Relaxed structures: InGa3P4

One point defect at a time was put into InGa3P4: P-on-In antisite; Ga-on-In antisite. The perfect cell has 32 atoms. Its lattice was held, and the atoms relaxed.

InGa3P4 (P-4m2), relaxed in HSE06:
{"group": "P-4m2", "cell": {"a": 3.931, "c": 11.21}, "sites": [["Ga", "1d", 0, 0, 0.5], ["Ga", "2f", 0.5, 0.5, 0.2595], ["In", "1a", 0, 0, 0], ["P", "2g", 0, 0.5, 0.3798], ["P", "2g", 0, 0.5, 0.8595]]}

InGa3P4 (P-4m2), relaxed in r2SCAN+D4:
{"group": "P-4m2", "cell": {"a": 3.911, "c": 11.144}, "sites": [["Ga", "1d", 0, 0, 0.5], ["Ga", "2f", 0.5, 0.5, 0.2601], ["In", "1a", 0, 0, 0], ["P", "2g", 0, 0.5, 0.3802], ["P", "2g", 0, 0.5, 0.8586]]}

A neutral P-on-In antisite in InGa3P4 (P-4m2), 32-atom cell, relaxed in HSE06:
{"group": "I-4m2", "cell": {"a": 7.861, "c": 22.42}, "sites": [["Ga", "2c", 0, 0.5, 0.25], ["Ga", "2d", 0, 0.5, 0.75], ["Ga", "4e", 0, 0, 0.2508], ["Ga", "16j", 0.2484, 0.2492, 0.1294], ["In", "2b", 0, 0, 0.5], ["In", "4f", 0, 0.5, 0.5002], ["P", "2a", 0, 0, 0], ["P", "8i", 0, 0.241, 0.9314], ["P", "8i", 0, 0.2494, 0.1902], ["P", "8i", 0, 0.2503, 0.4298], ["P", "8i", 0, 0.2514, 0.6892]]}

A neutral P-on-In antisite in InGa3P4 (P-4m2), 32-atom cell, relaxed in PBEsol:
{"group": "I-4m2", "cell": {"a": 7.831, "c": 22.283}, "sites": [["Ga", "2c", 0, 0.5, 0.25], ["Ga", "2d", 0, 0.5, 0.75], ["Ga", "4e", 0, 0, 0.251], ["Ga", "16j", 0.2483, 0.249, 0.1295], ["In", "2b", 0, 0, 0.5], ["In", "4f", 0, 0.5, 0.5003], ["P", "2a", 0, 0, 0], ["P", "8i", 0, 0.2402, 0.9314], ["P", "8i", 0, 0.2493, 0.1903], ["P", "8i", 0, 0.2503, 0.4296], ["P", "8i", 0, 0.2517, 0.6891]]}

A neutral P-on-In antisite in InGa3P4 (P-4m2), 32-atom cell, relaxed in r2SCAN:
{"group": "I-4m2", "cell": {"a": 7.852, "c": 22.367}, "sites": [["Ga", "2c", 0, 0.5, 0.25], ["Ga", "2d", 0, 0.5, 0.75], ["Ga", "4e", 0, 0, 0.2508], ["Ga", "16j", 0.2484, 0.2492, 0.1296], ["In", "2b", 0, 0, 0.5], ["In", "4f", 0, 0.5, 0.5002], ["P", "2a", 0, 0, 0], ["P", "8i", 0, 0.2415, 0.9309], ["P", "8i", 0, 0.2495, 0.1903], ["P", "8i", 0, 0.2503, 0.4294], ["P", "8i", 0, 0.2514, 0.6893]]}

A neutral P-on-In antisite in InGa3P4 (P-4m2), 32-atom cell, relaxed in r2SCAN+D4:
{"group": "I-4m2", "cell": {"a": 7.822, "c": 22.287}, "sites": [["Ga", "2c", 0, 0.5, 0.25], ["Ga", "2d", 0, 0.5, 0.75], ["Ga", "4e", 0, 0, 0.2508], ["Ga", "16j", 0.2484, 0.2492, 0.1297], ["In", "2b", 0, 0, 0.5], ["In", "4f", 0, 0.5, 0.5003], ["P", "2a", 0, 0, 0], ["P", "8i", 0, 0.2412, 0.9309], ["P", "8i", 0, 0.2494, 0.1904], ["P", "8i", 0, 0.2503, 0.4294], ["P", "8i", 0, 0.2514, 0.6893]]}

A neutral Ga-on-In antisite in InGa3P4 (P-4m2), 32-atom cell, relaxed in HSE06:
{"group": "I-4m2", "cell": {"a": 7.861, "c": 22.42}, "sites": [["Ga", "2b", 0, 0, 0.5], ["Ga", "2c", 0, 0.5, 0.25], ["Ga", "2d", 0, 0.5, 0.75], ["Ga", "4e", 0, 0, 0.2478], ["Ga", "16j", 0.2471, 0.2472, 0.3715], ["In", "2a", 0, 0, 0], ["In", "4f", 0, 0.5, 0.5], ["P", "8i", 0, 0.2384, 0.434], ["P", "8i", 0, 0.2483, 0.6905], ["P", "8i", 0, 0.2504, 0.9296], ["P", "8i", 0, 0.2532, 0.1881]]}

A neutral Ga-on-In antisite in InGa3P4 (P-4m2), 32-atom cell, relaxed in PBEsol:
{"group": "I-4m2", "cell": {"a": 7.831, "c": 22.283}, "sites": [["Ga", "2a", 0, 0, 0], ["Ga", "2c", 0, 0.5, 0.25], ["Ga", "2d", 0, 0.5, 0.75], ["Ga", "4e", 0, 0, 0.2524], ["Ga", "16j", 0.2468, 0.2471, 0.8714], ["In", "2b", 0, 0, 0.5], ["In", "4f", 0, 0.5, 0.5], ["P", "8i", 0, 0.238, 0.9339], ["P", "8i", 0, 0.2481, 0.1906], ["P", "8i", 0, 0.2504, 0.4293], ["P", "8i", 0, 0.2534, 0.688]]}

A neutral Ga-on-In antisite in InGa3P4 (P-4m2), 32-atom cell, relaxed in r2SCAN:
{"group": "I-4m2", "cell": {"a": 7.852, "c": 22.367}, "sites": [["Ga", "2a", 0, 0, 0], ["Ga", "2c", 0, 0.5, 0.25], ["Ga", "2d", 0, 0.5, 0.75], ["Ga", "4e", 0, 0, 0.2523], ["Ga", "16j", 0.2469, 0.2471, 0.8714], ["In", "2b", 0, 0, 0.5], ["In", "4f", 0, 0.5, 0], ["P", "8i", 0, 0.2379, 0.9338], ["P", "8i", 0, 0.2482, 0.1906], ["P", "8i", 0, 0.2504, 0.4292], ["P", "8i", 0, 0.2534, 0.6881]]}

A neutral Ga-on-In antisite in InGa3P4 (P-4m2), 32-atom cell, relaxed in r2SCAN+D4:
{"group": "I-4m2", "cell": {"a": 7.822, "c": 22.287}, "sites": [["Ga", "2a", 0, 0, 0], ["Ga", "2c", 0, 0.5, 0.25], ["Ga", "2d", 0, 0.5, 0.75], ["Ga", "4e", 0, 0, 0.2524], ["Ga", "16j", 0.2469, 0.247, 0.8713], ["In", "2b", 0, 0, 0.5], ["In", "4f", 0, 0.5, 0.5], ["P", "8i", 0, 0.2378, 0.9338], ["P", "8i", 0, 0.2481, 0.1907], ["P", "8i", 0, 0.2504, 0.4292], ["P", "8i", 0, 0.2535, 0.6881]]}
